Cd2ZrO4 (P4322)

This crystal was built from Zn2TiO4 (P4322) by replacing Zn by Cd, then replacing Ti by Zr.

VASP relaxed the cell in r2SCAN, with PBE PAW potentials (O, Zr_sv, Cd), a 520 eV cutoff, Gaussian smearing of 0.02 eV. That geometry also served for the hybrid HSE06 (VASP). A copy was also relaxed with PBEsol (VASP) and the machine-learned potential MACE-MPA-0.

Computing times, on virtual CPUs of a shared Intel Xeon server
Method | k-points | One run
r2SCAN (VASP) | 3×3×3 | 4.9 min on 4 CPUs
PBEsol (VASP) | 3×3×3 | 4.4 min on 2 CPUs
HLE17 (VASP) | 3×3×3 | 6.4 min on 4 CPUs
HSE06 (VASP) | 2×2×2 | 21 min on 16 CPUs
MACE-MPA-0 | n/a | under 1 s on 1 CPU
One run is the wall time to compute the 28-atom cell from scratch, at fixed geometry with those k-points, plus any analysis of its bands, orbitals and charges, which differs between methods.

Optical values are for the mean permittivity over polarisations, from direct transitions, broadened by 0.1 eV or more, and lack excitons, local fields and phonons. They have a k-mesh of their own (4×4×4), which can leave them a few per cent off. For HSE06 they come from the transitions of r2SCAN, all moved by the difference between the direct gaps, which can jump by a few tenths of an eV where that gap changes its k-point or its bands. The onset of absorption is not the band gap. In tests on known crystals, it was typically 23% too low in PBEsol and 8% too low in r2SCAN, but 9% too high with the hybrid HSE06. In tests on transparent crystals, the index at 589 nm was typically 11% too high in PBEsol and 6% too high in r2SCAN, and 3 or 4% off with the hybrid HSE06.

data_Cd2ZrO4
_symmetry_space_group_name_H-M 'P4322'
_symmetry_Int_Tables_number 95
_cell_length_a 6.629
_cell_length_b 6.629
_cell_length_c 9.155
_cell_angle_alpha 90
_cell_angle_beta 90
_cell_angle_gamma 90
loop_
_atom_site_label
_atom_site_fract_x
_atom_site_fract_y
_atom_site_fract_z
O1 0.0317 0.2722 0.2527
O2 0.2731 0.4783 0.0205
Zr1 0.5 0.2441 0
Cd1 0 0.2433 0
Cd2 0.2534 0.2534 0.625

Zr has 6 O at 2.07 to 2.17 Å.

Property | r2SCAN | HSE06 | PBEsol | MACE-MPA-0
Band gap (eV) | 2.36 | 3.37 | 1.84 | n/a
Formation energy (eV/atom) | −2.303 | n/a | −2.094 | −2.152
Volume per atom (Å³) | 14.37 | n/a | 14.19 | 14.86
Onset of strong absorption (10 per μm), in eV | 3.75 | 4.44 | 3.24 | n/a
Reflectance at 589 nm (%) | 13.5 | 11.4 | 17.1 | n/a
Refractive index at 589 nm | 2.16 | 2.02 | 2.41 | n/a

In r2SCAN the gap is direct; the valence edge is mainly O p; the conduction edge is mainly Cd s and O s.

At 0 K, MACE-MPA-0 finds no imaginary vibration at the zone centre.